Relaxed structures: MoSTe

In MoSTe, one S atom in 8 was replaced by P, Cl or Se. All runs used one cell of 24 atoms, in which the atoms and the lattice relaxed.

MoSTe (Pnma), relaxed in r2SCAN+D3(BJ):
{"group": "Pnma", "cell": {"a": 13.91, "b": 3.34, "c": 5.727}, "sites": [["Mo", "4c", 0.2494, 0.25, 0.9757], ["S", "4c", 0.1466, 0.25, 0.642], ["Te", "4c", 0.111, 0.75, 0.1437]]}

MoSTe (Pnma), relaxed in rVV10:
{"group": "Pnma", "cell": {"a": 13.995, "b": 3.397, "c": 5.809}, "sites": [["Mo", "4c", 0.2494, 0.25, 0.9832], ["S", "4c", 0.146, 0.25, 0.6494], ["Te", "4c", 0.109, 0.75, 0.1513]]}

MoSTe (Pnma), relaxed in r2SCAN+rVV10:
{"group": "Pnma", "cell": {"a": 14.013, "b": 3.345, "c": 5.734}, "sites": [["Mo", "4c", 0.2495, 0.25, 0.9764], ["S", "4c", 0.1472, 0.25, 0.6428], ["Te", "4c", 0.1119, 0.75, 0.1442]]}

MoSTe (Pnma), relaxed in HSE06+D3(BJ):
{"group": "Pnma", "cell": {"a": 13.278, "b": 3.268, "c": 5.603}, "sites": [["Mo", "4c", 0.2493, 0.25, 0.9657], ["S", "4c", 0.1408, 0.25, 0.6314], ["Te", "4c", 0.1055, 0.75, 0.1347]]}

P substituting for S in MoSTe (Pnma), 1 in 8, spin-polarized, relaxed in r2SCAN+D3(BJ):
24
Lattice="-0.0213 3.3606 5.7443 -0.0213 -3.3606 5.7443 13.7551 0 -0.0508" pbc="T T T"
S 11.711 -0.858 2.008
Te 8.351 -0.844 1.984
Mo 3.464 -0.839 2.741
Mo 10.272 0.84 2.935
S 2.017 0.84 3.688
Te 5.385 0.84 3.721
S 8.852 -2.52 4.874
Te 12.216 -2.52 4.852
P 8.894 0.84 4.877
Te 12.185 0.84 4.859
Mo 3.431 -2.52 5.613
Mo 3.431 0.84 5.611
Mo 10.275 -0.854 5.825
Mo 10.275 2.534 5.825
Te 1.506 -0.84 6.572
S 4.863 -0.84 6.57
Te 1.506 2.52 6.572
S 4.863 2.52 6.57
Te 8.329 -0.837 7.728
S 11.69 -0.822 7.753
Mo 3.443 -0.841 8.485
Mo 10.234 0.84 8.703
S 1.997 0.84 9.432
Te 5.356 0.84 9.457

P substituting for S in MoSTe (Pnma), 1 in 8, spin-polarized, relaxed in rVV10:
24
Lattice="-0.0253 3.4195 5.8271 -0.0253 -3.4195 5.8271 13.8338 0 -0.0609" pbc="T T T"
Te 8.372 -0.853 1.964
S 11.784 -0.874 1.987
Mo 3.48 -0.854 2.821
Mo 10.334 0.855 2.93
S 2.016 0.855 3.78
Te 5.441 0.855 3.818
S 8.901 -2.565 4.897
Te 12.312 -2.565 4.872
P 8.935 0.855 4.897
Te 12.289 0.855 4.88
Mo 3.444 -2.565 5.734
Mo 3.444 0.855 5.732
Mo 10.33 -0.865 5.856
Mo 10.33 2.574 5.856
Te 1.479 -0.855 6.706
S 4.89 -0.855 6.706
Te 1.479 2.564 6.706
S 4.89 2.564 6.706
Te 8.347 -0.857 7.792
S 11.759 -0.836 7.814
Mo 3.455 -0.856 8.648
Mo 10.288 0.855 8.777
S 1.992 0.855 9.607
Te 5.407 0.855 9.635

P substituting for S in MoSTe (Pnma), 1 in 8, spin-polarized, relaxed in r2SCAN+rVV10:
24
Lattice="-0.0209 3.366 5.7514 -0.0209 -3.366 5.7514 13.8388 0 -0.0496" pbc="T T T"
S 11.775 -0.859 2.017
Te 8.411 -0.844 1.995
Mo 3.484 -0.841 2.738
Mo 10.336 0.841 2.945
S 2.036 0.841 3.687
Te 5.406 0.841 3.718
S 8.915 -2.524 4.887
Te 12.282 -2.524 4.864
P 8.959 0.841 4.891
Te 12.251 0.841 4.873
Mo 3.452 -2.524 5.613
Mo 3.452 0.841 5.613
Mo 10.339 -0.856 5.839
Mo 10.339 2.539 5.839
Te 1.525 -0.841 6.573
S 4.886 -0.841 6.573
Te 1.525 2.524 6.573
S 4.886 2.524 6.573
Te 8.39 -0.839 7.746
S 11.755 -0.824 7.769
Mo 3.463 -0.842 8.49
Mo 10.297 0.841 8.72
S 2.017 0.841 9.438
Te 5.38 0.841 9.462

Cl substituting for S in MoSTe (Pnma), 1 in 8, relaxed in r2SCAN+D3(BJ):
24
Lattice="0.0046 3.3395 5.7334 0.0046 -3.3395 5.7334 13.8923 0 0.011" pbc="T T T"
Te 8.463 -0.849 2.083
S 11.891 -0.821 2.085
Mo 3.482 -0.835 2.707
Mo 10.418 0.835 2.981
S 2.034 0.835 3.662
Te 5.408 0.835 3.665
S 8.999 -2.505 4.939
Te 12.37 -2.505 4.94
Te 12.323 0.835 4.933
Cl 8.927 0.835 4.95
Mo 3.471 -2.505 5.573
Mo 3.472 0.835 5.573
Mo 10.441 -0.873 5.944
Mo 10.441 2.543 5.944
Te 1.547 -0.835 6.539
S 4.92 -0.835 6.527
Te 1.547 2.505 6.539
S 4.92 2.505 6.527
Te 8.468 -0.82 7.817
S 11.895 -0.849 7.818
Mo 3.486 -0.835 8.441
Mo 10.438 0.835 8.748
S 2.04 0.835 9.396
Te 5.416 0.835 9.402

Cl substituting for S in MoSTe (Pnma), 1 in 8, relaxed in rVV10:
24
Lattice="0.0043 3.3956 5.8139 0.0043 -3.3956 5.8139 13.9805 0 0.0103" pbc="T T T"
Te 8.491 -0.861 2.075
S 11.978 -0.834 2.079
Mo 3.502 -0.849 2.78
Mo 10.486 0.849 2.987
S 2.036 0.849 3.748
Te 5.467 0.849 3.752
S 9.049 -2.547 4.974
Te 12.481 -2.547 4.973
Cl 8.968 0.849 4.986
Te 12.431 0.849 4.968
Mo 3.491 -2.547 5.686
Mo 3.492 0.849 5.686
Mo 10.509 -0.89 5.993
Mo 10.509 2.588 5.993
Te 1.527 -0.849 6.665
S 4.958 -0.849 6.653
Te 1.527 2.547 6.665
S 4.958 2.547 6.653
S 11.982 -0.864 7.893
Te 8.495 -0.837 7.889
Mo 3.506 -0.849 8.594
Mo 10.506 0.849 8.834
S 2.043 0.849 9.562
Te 5.476 0.849 9.57

Cl substituting for S in MoSTe (Pnma), 1 in 8, relaxed in r2SCAN+rVV10:
24
Lattice="0.0033 3.3439 5.7402 0.0033 -3.3439 5.7402 13.9802 0 0.0078" pbc="T T T"
Te 8.526 -0.85 2.086
S 11.958 -0.822 2.087
Mo 3.503 -0.836 2.707
Mo 10.483 0.836 2.983
S 2.054 0.836 3.664
Te 5.431 0.836 3.667
S 9.062 -2.508 4.944
Te 12.436 -2.508 4.948
Te 12.389 0.836 4.94
Cl 8.991 0.836 4.955
Mo 3.493 -2.508 5.577
Mo 3.493 0.836 5.576
Mo 10.504 -0.875 5.952
Mo 10.504 2.546 5.952
Te 1.566 -0.836 6.542
S 4.942 -0.836 6.533
Te 1.566 2.508 6.542
S 4.942 2.508 6.533
S 11.961 -0.85 7.827
Te 8.529 -0.822 7.826
Mo 3.507 -0.836 8.448
Mo 10.501 0.836 8.757
S 2.059 0.836 9.404
Te 5.438 0.836 9.41

Cl substituting for S in MoSTe (Pnma), 1 in 8, relaxed in HSE06+D3(BJ):
24
Lattice="-0.0135 3.2619 5.6045 -0.0135 -3.2619 5.6045 13.2941 0 -0.0325" pbc="T T T"
Te 8.02 -0.827 2.025
S 11.462 -0.805 2.046
Mo 3.317 -0.816 2.607
Mo 9.961 0.815 2.907
S 1.849 0.815 3.531
Te 5.225 0.815 3.551
S 8.538 -2.446 4.834
Te 11.893 -2.446 4.831
Cl 8.479 0.815 4.821
Te 11.869 0.815 4.813
Mo 3.294 -2.446 5.407
Mo 3.297 0.815 5.403
Mo 9.979 -0.836 5.817
Mo 9.979 2.467 5.817
Te 1.384 -0.814 6.348
S 4.753 -0.816 6.342
Te 1.384 2.445 6.348
S 4.753 2.447 6.342
Te 8.006 -0.804 7.629
S 11.448 -0.826 7.65
Mo 3.303 -0.815 8.211
Mo 9.96 0.815 8.54
S 1.837 0.815 9.137
Te 5.217 0.815 9.161

Se substituting for S in MoSTe (Pnma), 1 in 8, relaxed in r2SCAN+D3(BJ):
24
Lattice="0.0217 3.3489 5.7501 0.0217 -3.3489 5.7501 13.9242 0 0.052" pbc="T T T"
Te 8.543 -0.837 2.132
S 11.913 -0.838 2.131
Mo 3.492 -0.839 2.71
Mo 10.466 0.837 3.071
S 2.052 0.837 3.673
Te 5.409 0.837 3.664
S 9.047 -2.512 5.012
Te 12.419 -2.512 4.987
Se 8.884 0.837 5.021
Te 12.38 0.837 4.993
Mo 3.489 -2.512 5.588
Mo 3.489 0.837 5.586
Mo 10.496 -0.859 5.976
Mo 10.496 2.533 5.976
S 4.939 -0.836 6.538
S 4.939 2.51 6.538
Te 1.57 -0.836 6.559
Te 1.57 2.511 6.559
Te 8.565 -0.837 7.882
S 11.934 -0.837 7.881
Mo 3.513 -0.835 8.46
Mo 10.489 0.837 8.841
S 2.075 0.837 9.426
Te 5.439 0.837 9.424

Se substituting for S in MoSTe (Pnma), 1 in 8, relaxed in rVV10:
24
Lattice="0.0241 3.4056 5.834 0.0241 -3.4056 5.834 14.0058 0 0.0582" pbc="T T T"
Te 8.568 -0.852 2.137
S 11.995 -0.853 2.138
Mo 3.512 -0.854 2.78
Mo 10.531 0.851 3.088
Te 5.467 0.851 3.747
S 2.056 0.851 3.757
Te 12.526 -2.554 5.032
Te 12.482 0.851 5.039
S 9.095 -2.554 5.061
Se 8.924 0.851 5.071
Mo 3.511 -2.554 5.701
Mo 3.51 0.851 5.698
Mo 10.563 -0.875 6.039
Mo 10.563 2.578 6.039
Te 1.552 -0.851 6.687
S 4.977 -0.85 6.664
Te 1.552 2.553 6.687
S 4.977 2.553 6.664
Te 8.592 -0.851 7.971
S 12.019 -0.85 7.972
Mo 3.536 -0.849 8.614
Mo 10.555 0.851 8.945
S 2.082 0.851 9.594
Te 5.502 0.851 9.592

Se substituting for S in MoSTe (Pnma), 1 in 8, relaxed in r2SCAN+rVV10:
24
Lattice="0.0216 3.3533 5.7573 0.0216 -3.3533 5.7573 14.0199 0 0.0514" pbc="T T T"
Te 8.614 -0.839 2.139
S 11.986 -0.839 2.138
Mo 3.515 -0.84 2.708
Mo 10.539 0.838 3.078
S 2.075 0.838 3.673
Te 5.436 0.838 3.663
S 9.117 -2.515 5.023
Te 12.493 -2.515 4.999
Se 8.955 0.838 5.03
Te 12.454 0.838 5.004
Mo 3.513 -2.515 5.59
Mo 3.513 0.838 5.588
Mo 10.567 -0.86 5.988
Mo 10.567 2.536 5.988
S 4.963 -0.837 6.542
S 4.963 2.514 6.542
Te 1.592 -0.838 6.561
Te 1.592 2.514 6.561
Te 8.635 -0.838 7.897
S 12.008 -0.837 7.895
Mo 3.537 -0.837 8.466
Mo 10.561 0.838 8.857
S 2.097 0.838 9.432
Te 5.465 0.838 9.429

Se substituting for S in MoSTe (Pnma), 1 in 8, relaxed in HSE06+D3(BJ):
24
Lattice="0.017 3.276 5.6234 0.017 -3.276 5.6234 13.277 0 0.0418" pbc="T T T"
Te 8.067 -0.819 2.12
S 11.433 -0.819 2.133
Mo 3.332 -0.822 2.597
Mo 9.973 0.819 3.05
S 1.879 0.819 3.534
Te 5.229 0.819 3.532
S 8.541 -2.457 4.949
Te 11.911 -2.457 4.916
Te 11.879 0.819 4.923
Se 8.385 0.819 4.96
Mo 3.324 -2.457 5.413
Mo 3.325 0.819 5.409
Mo 10.006 -0.838 5.887
Mo 10.006 2.476 5.887
S 4.787 -0.817 6.339
S 4.787 2.455 6.339
Te 1.42 -0.818 6.365
Te 1.42 2.456 6.365
Te 8.084 -0.819 7.744
S 11.45 -0.819 7.757
Mo 3.349 -0.816 8.22
Mo 9.991 0.819 8.69
S 1.897 0.819 9.162
Te 5.258 0.819 9.172
